Relaxed structures: Hg5Se2Te3

A uniaxial stress strained Hg5Se2Te3 along [1-100]. Positive strain is tensile. Indices refer to the conventional cell of the ordered crystal (R3m). On the cubic axes of the simpler crystal in which Se and Te aren't told apart, [1-100] is of the type <211>. The atoms and the rest of the lattice relaxed, so that the only stress is the imposed one.

Hg5Se2Te3 (R3m), relaxed in GAM (VASP):
{"group": "R3m", "cell": {"a": 4.71, "c": 57.493}, "sites": [["Hg", "3a", 0, 0, 0.0987], ["Hg", "3a", 0, 0, 0.3], ["Hg", "3a", 0, 0, 0.5015], ["Hg", "3a", 0, 0, 0.6961], ["Hg", "3a", 0, 0, 0.9039], ["Se", "3a", 0, 0, 0.3482], ["Se", "3a", 0, 0, 0.9521], ["Te", "3a", 0, 0, 0.1498], ["Te", "3a", 0, 0, 0.5524], ["Te", "3a", 0, 0, 0.7473]]}

Hg5Se2Te3 (R3m), relaxed in HSE06 (our DFT code):
{"group": "R3m", "cell": {"a": 4.536, "c": 55.471}, "sites": [["Hg", "3a", 0, 0, 0.0959], ["Hg", "3a", 0, 0, 0.3041], ["Hg", "3a", 0, 0, 0.4984], ["Hg", "3a", 0, 0, 0.7002], ["Hg", "3a", 0, 0, 0.9011], ["Se", "3a", 0, 0, 0.0477], ["Se", "3a", 0, 0, 0.6518], ["Te", "3a", 0, 0, 0.2529], ["Te", "3a", 0, 0, 0.4475], ["Te", "3a", 0, 0, 0.8503]]}

Hg5Se2Te3 (R3m), -0.75% uniaxial strain along [1-100], relaxed in r2SCAN (our DFT code):
{"group": "Cm", "cell": {"a": 7.809, "b": 4.562, "c": 18.698, "beta": 97.63}, "sites": [["Hg", "2a", 0.0025, 0.5, 0.5055], ["Hg", "2a", 0.1, 0, 0.2965], ["Hg", "2a", 0.1959, 0.5, 0.0868], ["Hg", "2a", 0.2995, 0, 0.8991], ["Hg", "2a", 0.4052, 0.5, 0.7134], ["Se", "2a", 0.3476, 0, 0.0442], ["Se", "2a", 0.4514, 0.5, 0.8574], ["Te", "2a", 0.052, 0.5, 0.6577], ["Te", "2a", 0.1492, 0, 0.449], ["Te", "2a", 0.2468, 0.5, 0.2405]]}

Hg5Se2Te3 (R3m), -0.75% uniaxial strain along [1-100], relaxed in PBEsol (our DFT code):
{"group": "Cm", "cell": {"a": 7.735, "b": 4.52, "c": 18.541, "beta": 97.62}, "sites": [["Hg", "2a", 0.0025, 0.5, 0.5054], ["Hg", "2a", 0.0998, 0, 0.2965], ["Hg", "2a", 0.196, 0.5, 0.0868], ["Hg", "2a", 0.2997, 0, 0.8991], ["Hg", "2a", 0.4053, 0.5, 0.7134], ["Se", "2a", 0.3477, 0, 0.0444], ["Se", "2a", 0.4515, 0.5, 0.8574], ["Te", "2a", 0.0519, 0.5, 0.6575], ["Te", "2a", 0.1491, 0, 0.4489], ["Te", "2a", 0.2467, 0.5, 0.2406]]}

Hg5Se2Te3 (R3m), -0.75% uniaxial strain along [1-100], relaxed in LDA (CP2K):
{"group": "Cm", "cell": {"a": 7.684, "b": 4.489, "c": 18.428, "beta": 97.61}, "sites": [["Hg", "2a", 0.0945, 0, 0.2856], ["Hg", "2a", 0.2004, 0.5, 0.1011], ["Hg", "2a", 0.3043, 0, 0.9142], ["Hg", "2a", 0.4002, 0.5, 0.7037], ["Hg", "2a", 0.4974, 0, 0.4942], ["Se", "2a", 0.0484, 0, 0.1419], ["Se", "2a", 0.1525, 0.5, 0.956], ["Te", "2a", 0.2534, 0, 0.7602], ["Te", "2a", 0.3509, 0.5, 0.5511], ["Te", "2a", 0.448, 0, 0.342]]}

Hg5Se2Te3 (R3m), +0.75% uniaxial strain along [1-100], relaxed in r2SCAN (our DFT code):
{"group": "Cm", "cell": {"a": 7.927, "b": 4.524, "c": 18.686, "beta": 98.48}, "sites": [["Hg", "2a", 0.0964, 0, 0.2869], ["Hg", "2a", 0.2001, 0.5, 0.1011], ["Hg", "2a", 0.3047, 0, 0.9135], ["Hg", "2a", 0.4025, 0.5, 0.7038], ["Hg", "2a", 0.499, 0, 0.4948], ["Se", "2a", 0.0463, 0, 0.1424], ["Se", "2a", 0.1513, 0.5, 0.9556], ["Te", "2a", 0.2531, 0, 0.7592], ["Te", "2a", 0.3498, 0.5, 0.5507], ["Te", "2a", 0.4468, 0, 0.342]]}

Hg5Se2Te3 (R3m), +0.75% uniaxial strain along [1-100], relaxed in PBEsol (our DFT code):
{"group": "Cm", "cell": {"a": 7.852, "b": 4.48, "c": 18.533, "beta": 98.47}, "sites": [["Hg", "2a", 0.001, 0.5, 0.5052], ["Hg", "2a", 0.0978, 0, 0.2963], ["Hg", "2a", 0.1951, 0.5, 0.0866], ["Hg", "2a", 0.2997, 0, 0.8989], ["Hg", "2a", 0.4036, 0.5, 0.7131], ["Se", "2a", 0.3486, 0, 0.0446], ["Se", "2a", 0.4536, 0.5, 0.8576], ["Te", "2a", 0.0532, 0.5, 0.6577], ["Te", "2a", 0.1503, 0, 0.4492], ["Te", "2a", 0.2471, 0.5, 0.2408]]}

Hg5Se2Te3 (R3m), +0.75% uniaxial strain along [1-100], relaxed in LDA (CP2K):
{"group": "Cm", "cell": {"a": 7.8, "b": 4.451, "c": 18.414, "beta": 98.47}, "sites": [["Hg", "2a", 0.096, 0, 0.2859], ["Hg", "2a", 0.2003, 0.5, 0.1013], ["Hg", "2a", 0.3052, 0, 0.9144], ["Hg", "2a", 0.4024, 0.5, 0.7039], ["Hg", "2a", 0.4989, 0, 0.4945], ["Se", "2a", 0.0461, 0, 0.1417], ["Se", "2a", 0.1514, 0.5, 0.9557], ["Te", "2a", 0.2533, 0, 0.7599], ["Te", "2a", 0.3498, 0.5, 0.5509], ["Te", "2a", 0.4466, 0, 0.3418]]}

Hg5Se2Te3 (R3m), +1.5% uniaxial strain along [1-100], relaxed in r2SCAN (our DFT code):
{"group": "Cm", "cell": {"a": 7.986, "b": 4.508, "c": 18.674, "beta": 98.86}, "sites": [["Hg", "2a", 0.0003, 0.5, 0.505], ["Hg", "2a", 0.0963, 0, 0.296], ["Hg", "2a", 0.195, 0.5, 0.0864], ["Hg", "2a", 0.3002, 0, 0.8988], ["Hg", "2a", 0.403, 0.5, 0.7129], ["Se", "2a", 0.3492, 0, 0.0446], ["Se", "2a", 0.4547, 0.5, 0.8578], ["Te", "2a", 0.0538, 0.5, 0.6582], ["Te", "2a", 0.1507, 0, 0.4494], ["Te", "2a", 0.2468, 0.5, 0.2409]]}

Hg5Se2Te3 (R3m), +1.5% uniaxial strain along [1-100], relaxed in PBEsol (our DFT code):
{"group": "Cm", "cell": {"a": 7.911, "b": 4.464, "c": 18.52, "beta": 98.85}, "sites": [["Hg", "2a", 0.0971, 0, 0.287], ["Hg", "2a", 0.2002, 0.5, 0.1012], ["Hg", "2a", 0.3053, 0, 0.9136], ["Hg", "2a", 0.4033, 0.5, 0.7039], ["Hg", "2a", 0.4996, 0, 0.495], ["Se", "2a", 0.0454, 0, 0.1422], ["Se", "2a", 0.1509, 0.5, 0.9553], ["Te", "2a", 0.2527, 0, 0.759], ["Te", "2a", 0.3492, 0.5, 0.5507], ["Te", "2a", 0.4462, 0, 0.3421]]}

Hg5Se2Te3 (R3m), +1.5% uniaxial strain along [1-100], relaxed in GAM (VASP):
{"group": "Cm", "cell": {"a": 8.28, "b": 4.679, "c": 19.342, "beta": 98.78}, "sites": [["Hg", "2a", 0.0001, 0.5, 0.4957], ["Hg", "2a", 0.0974, 0, 0.2884], ["Hg", "2a", 0.1987, 0.5, 0.1001], ["Hg", "2a", 0.3035, 0, 0.9119], ["Hg", "2a", 0.4037, 0.5, 0.7042], ["Se", "2a", 0.0464, 0, 0.1436], ["Se", "2a", 0.1508, 0.5, 0.9551], ["Te", "2a", 0.253, 0, 0.758], ["Te", "2a", 0.3498, 0.5, 0.5506], ["Te", "2a", 0.4468, 0, 0.3425]]}

Hg5Se2Te3 (R3m), +1.5% uniaxial strain along [1-100], relaxed in HSE06 (our DFT code):
{"group": "Cm", "cell": {"a": 7.974, "b": 4.507, "c": 18.647, "beta": 98.76}, "sites": [["Hg", "2a", 0.0963, 0, 0.2962], ["Hg", "2a", 0.1958, 0.5, 0.0874], ["Hg", "2a", 0.3007, 0, 0.8991], ["Hg", "2a", 0.4028, 0.5, 0.7121], ["Hg", "2a", 0.5, 0, 0.5046], ["Se", "2a", 0.3492, 0, 0.0448], ["Se", "2a", 0.4543, 0.5, 0.8571], ["Te", "2a", 0.0536, 0.5, 0.6578], ["Te", "2a", 0.1504, 0, 0.4495], ["Te", "2a", 0.2469, 0.5, 0.2415]]}

Hg5Se2Te3 (R3m), +1.5% uniaxial strain along [1-100], relaxed in LDA (CP2K):
{"group": "Cm", "cell": {"a": 7.859, "b": 4.434, "c": 18.402, "beta": 98.85}, "sites": [["Hg", "2a", 0.0966, 0, 0.286], ["Hg", "2a", 0.2001, 0.5, 0.1015], ["Hg", "2a", 0.3056, 0, 0.9146], ["Hg", "2a", 0.4037, 0.5, 0.7041], ["Hg", "2a", 0.4996, 0, 0.4946], ["Se", "2a", 0.0449, 0, 0.1415], ["Se", "2a", 0.1508, 0.5, 0.9556], ["Te", "2a", 0.2533, 0, 0.7597], ["Te", "2a", 0.3494, 0.5, 0.5507], ["Te", "2a", 0.446, 0, 0.3416]]}

Hg5Se2Te3 (R3m), +1.5% uniaxial strain along [1-100], other dimensions held, relaxed in r2SCAN (our DFT code):
{"group": "Cm", "cell": {"a": 7.986, "b": 4.542, "c": 18.699, "beta": 98.18}, "sites": [["Hg", "2a", 0.0004, 0.5, 0.505], ["Hg", "2a", 0.0971, 0, 0.296], ["Hg", "2a", 0.1946, 0.5, 0.0865], ["Hg", "2a", 0.2994, 0, 0.8989], ["Hg", "2a", 0.403, 0.5, 0.7128], ["Se", "2a", 0.3489, 0, 0.0445], ["Se", "2a", 0.4539, 0.5, 0.8576], ["Te", "2a", 0.054, 0.5, 0.6581], ["Te", "2a", 0.1509, 0, 0.4495], ["Te", "2a", 0.2477, 0.5, 0.2411]]}

Hg5Se2Te3 (R3m), +1.5% uniaxial strain along [1-100], other dimensions held, relaxed in PBEsol (our DFT code):
{"group": "Cm", "cell": {"a": 7.911, "b": 4.5, "c": 18.544, "beta": 98.18}, "sites": [["Hg", "2a", 0.0004, 0.5, 0.5049], ["Hg", "2a", 0.0973, 0, 0.2961], ["Hg", "2a", 0.1946, 0.5, 0.0866], ["Hg", "2a", 0.2992, 0, 0.8988], ["Hg", "2a", 0.403, 0.5, 0.7128], ["Se", "2a", 0.349, 0, 0.0448], ["Se", "2a", 0.4538, 0.5, 0.8575], ["Te", "2a", 0.0539, 0.5, 0.6579], ["Te", "2a", 0.151, 0, 0.4494], ["Te", "2a", 0.2479, 0.5, 0.2412]]}

Hg5Se2Te3 (R3m), +1.5% uniaxial strain along [1-100], other dimensions held, relaxed in HSE06 (our DFT code):
{"group": "Cm", "cell": {"a": 7.974, "b": 4.536, "c": 18.681, "beta": 98.18}, "sites": [["Hg", "2a", 0.0002, 0.5, 0.5046], ["Hg", "2a", 0.097, 0, 0.2963], ["Hg", "2a", 0.1954, 0.5, 0.0875], ["Hg", "2a", 0.2999, 0, 0.8992], ["Hg", "2a", 0.4029, 0.5, 0.712], ["Se", "2a", 0.349, 0, 0.0447], ["Se", "2a", 0.4536, 0.5, 0.8569], ["Te", "2a", 0.0536, 0.5, 0.6577], ["Te", "2a", 0.1507, 0, 0.4496], ["Te", "2a", 0.2477, 0.5, 0.2416]]}

Hg5Se2Te3 (R3m), +1.5% uniaxial strain along [1-100], other dimensions held, relaxed in LDA (CP2K):
{"group": "Cm", "cell": {"a": 7.858, "b": 4.47, "c": 18.427, "beta": 98.17}, "sites": [["Hg", "2a", 0.0966, 0, 0.2863], ["Hg", "2a", 0.2009, 0.5, 0.1014], ["Hg", "2a", 0.3059, 0, 0.9144], ["Hg", "2a", 0.4028, 0.5, 0.7041], ["Hg", "2a", 0.4995, 0, 0.4947], ["Se", "2a", 0.0459, 0, 0.1418], ["Se", "2a", 0.1511, 0.5, 0.9556], ["Te", "2a", 0.2524, 0, 0.7595], ["Te", "2a", 0.3491, 0.5, 0.5506], ["Te", "2a", 0.4459, 0, 0.3416]]}
